Relaxed structures: Sn2SiGe3

In Sn2SiGe3, one Sn atom in 8 (next to 4 Ge) was replaced by Ga, In or Sb. All runs used one cell of 24 atoms, in which the atoms and the lattice relaxed.

Ga substituting for Sn (next to 4 Ge) in Sn2SiGe3 (P3m1), 1 in 8, relaxed in PBE (GPAW):
{"group": "P3m1", "cell": {"a": 8.419, "c": 10.425}, "sites": [["Ga", "1a", 0, 0, 0.921], ["Ge", "1a", 0, 0, 0.6815], ["Ge", "1c", "2/3", "1/3", 0.0129], ["Ge", "1c", "2/3", "1/3", 0.2531], ["Ge", "3d", 0.158, 0.3159, 0.0103], ["Ge", "3d", 0.1664, 0.3328, 0.2497], ["Ge", "3d", 0.5006, 0.0013, 0.6678], ["Si", "1b", "1/3", "2/3", 0.3194], ["Si", "3d", 0.3322, 0.1661, 0.3221], ["Sn", "1b", "1/3", "2/3", 0.5718], ["Sn", "3d", 0.0051, 0.5025, 0.9228], ["Sn", "3d", 0.3277, 0.1639, 0.5741]]}

In substituting for Sn (next to 4 Ge) in Sn2SiGe3 (P3m1), 1 in 8, relaxed in PBE (GPAW):
{"group": "P3m1", "cell": {"a": 8.465, "c": 10.497}, "sites": [["Ge", "1a", 0, 0, 0.666], ["Ge", "1c", "2/3", "1/3", 0.0119], ["Ge", "1c", "2/3", "1/3", 0.2503], ["Ge", "3d", 0.164, 0.3279, 0.0159], ["Ge", "3d", 0.1674, 0.3349, 0.2534], ["Ge", "3d", 0.5005, 0.001, 0.6678], ["In", "1a", 0, 0, 0.9159], ["Si", "1b", "1/3", "2/3", 0.3246], ["Si", "3d", 0.3346, 0.1673, 0.321], ["Sn", "1b", "1/3", "2/3", 0.5749], ["Sn", "3d", 0.0039, 0.5019, 0.9223], ["Sn", "3d", 0.3324, 0.1662, 0.5717]]}

Sb substituting for Sn (next to 4 Ge) in Sn2SiGe3 (P3m1), 1 in 8, relaxed in PBE (GPAW):
{"group": "P3m1", "cell": {"a": 8.52, "c": 10.492}, "sites": [["Ge", "1a", 0, 0, 0.6628], ["Ge", "1c", "2/3", "1/3", 0.0172], ["Ge", "1c", "2/3", "1/3", 0.2563], ["Ge", "3d", 0.0013, 0.5006, 0.6641], ["Ge", "3d", 0.1658, 0.3315, 0.2554], ["Ge", "3d", 0.1699, 0.3397, 0.0158], ["Sb", "1a", 0, 0, 0.9229], ["Si", "1b", "1/3", "2/3", 0.3192], ["Si", "3d", 0.333, 0.1665, 0.3226], ["Sn", "1b", "1/3", "2/3", 0.5705], ["Sn", "3d", 0.3354, 0.1677, 0.5733], ["Sn", "3d", 0.5022, 0.0044, 0.9191]]}
